Relaxed structures: CuAlO2

In CuAlO2, every Cu atom was replaced by Li, Ag or Au. Each began in the structure of CuAlO2, and the atoms and the lattice relaxed within its symmetry.

CuAlO2 (P3m1), unstable to distortion according to a learned potential, relaxed in r2SCAN (VASP):
{"group": "P3m1", "cell": {"a": 3.032, "c": 5.518}, "sites": [["Al", "1a", 0, 0, 0.5149], ["Cu", "1c", "2/3", "1/3", 0.0144], ["O", "1a", 0, 0, 0.8209], ["O", "1c", "2/3", "1/3", 0.4105]]}

LiAlO2 (P3m1), relaxed in r2SCAN (VASP):
{"group": "P3m1", "cell": {"a": 3.044, "c": 4.904}, "sites": [["Al", "1a", 0, 0, 0.5192], ["Li", "1c", "2/3", "1/3", 0.9808], ["O", "1a", 0, 0, 0.8619], ["O", "1c", "2/3", "1/3", 0.3987]]}

AgAlO2 (P3m1), relaxed in r2SCAN (VASP):
{"group": "P3m1", "cell": {"a": 3.041, "c": 6.209}, "sites": [["Ag", "1c", "2/3", "1/3", 0.026], ["Al", "1a", 0, 0, 0.522], ["O", "1a", 0, 0, 0.79], ["O", "1c", "2/3", "1/3", 0.4227]]}

AgAlO2 (P3m1), relaxed in PBE (VASP):
{"group": "P3m1", "cell": {"a": 3.077, "c": 6.289}, "sites": [["Ag", "1c", "2/3", "1/3", 0.0236], ["Al", "1a", 0, 0, 0.5227], ["O", "1a", 0, 0, 0.7904], ["O", "1c", "2/3", "1/3", 0.4239]]}

AuAlO2 (P3m1), unstable to distortion according to a learned potential, relaxed in r2SCAN (VASP) (doubtful):
{"group": "P3m1", "cell": {"a": 2.986, "c": 6.729}, "sites": [["Al", "1a", 0, 0, 0.5268], ["Au", "1c", "2/3", "1/3", 0.0131], ["O", "1a", 0, 0, 0.7785], ["O", "1c", "2/3", "1/3", 0.4423]]}

AuAlO2 (P3m1), unstable to distortion according to a learned potential, relaxed in PBE (VASP) (doubtful: it relaxed to a cell whose proportions differ from the given one's by over 8%):
{"group": "P3m1", "cell": {"a": 2.998, "c": 7.352}, "sites": [["Al", "1a", 0, 0, 0.5388], ["Au", "1c", "2/3", "1/3", 0.9891], ["O", "1a", 0, 0, 0.7729], ["O", "1c", "2/3", "1/3", 0.4599]]}
